Computed properties of SrCoPdGa (Pmm2)

This crystal was modelled from SrPd2In (Pmmn) by replacing In by Ga, then making a 1 + 1 superlattice of Pd and Co (100) planes (on the ordered crystal's own axes).

How was it computed?
r2SCAN: meta-GGA DFT (VASP), gave the structure
PBEsol: plane-wave DFT (VASP), relaxed for itself
MACE-MPA-0: machine-learned potential, relaxed for itself

Computing times, on virtual CPUs of a shared Intel Xeon server
Method | k-points | One run
r2SCAN (VASP) | 10×7×6 | not given
r2SCAN (GPAW) | 10×7×6 | 14 min on 8 CPUs
PBEsol (VASP) | 10×7×6 | not given
rMS-RPBEl (VASP) | 10×7×6 | not given
MACE-MPA-0 | n/a | under 1 s on 1 CPU
PBEsol+DMFT (w2dynamics) | 8×6×6 | not given
One run is the wall time to compute the 8-atom cell from scratch, at fixed geometry with those k-points, plus any analysis of its bands, orbitals and charges, which differs between methods. DMFT's k-points and times are for primitive cells, which can have fewer atoms, and one run covers its bands and all the iterations of its loop.

r2SCAN tends to overstate a metal's moments. The density of states is a broadened average over interpolated bands, and can be 20% or more from the value at the Fermi level itself. The spins were started parallel, and another order may lie lower.

Where are the atoms?
The crystal is orthorhombic (Pmm2). Its primitive cell in extended XYZ format, in Å:
8
Lattice="0 0 -4.2787 0 -5.873 0 -6.7821 0 0" pbc="T T T"
Sr -3.391 -5.159 -2.139
Sr 0 -0.74 0
Co -4.544 -2.363 -2.139
Co -2.238 -2.363 -2.139
Pd -5.407 -3.596 0
Pd -1.376 -3.596 0
Ga 0 -3.621 -2.139
Ga -3.391 -2.056 0

What does the calculation predict?
Property | Method and value
Formation energy (eV/atom) | r2SCAN gives −0.377, PBEsol gives −0.338, MACE-MPA-0 gives −0.363
Spin moment per atom (μB) | r2SCAN gives 0.33, PBEsol gives 0.24
Volume per atom (Å³) | r2SCAN gives 21.30, PBEsol gives 20.33, MACE-MPA-0 gives 21.58
Bulk modulus (GPa) | MACE-MPA-0 gives 41
Density of states within 0.4 eV of E_F (states/eV per atom) | r2SCAN gives 0.56, PBEsol gives 0.76

It has no band gap in r2SCAN. Dynamical mean-field theory (PBEsol+DMFT in w2dynamics; U = 7.3 eV and J = 0.88 eV on Co d; U = 5.1 eV and J = 0.7 eV on Pd d) describes the paramagnet at 600 K. Such results depend on U and J. The paramagnet is a Fermi liquid. It has a mass enhancement of 2.5 and unscreened d moments of up to 0.9 μB.

What is known of its stability?
At 0 K, MACE-MPA-0 finds no imaginary vibration in a supercell of 64 atoms.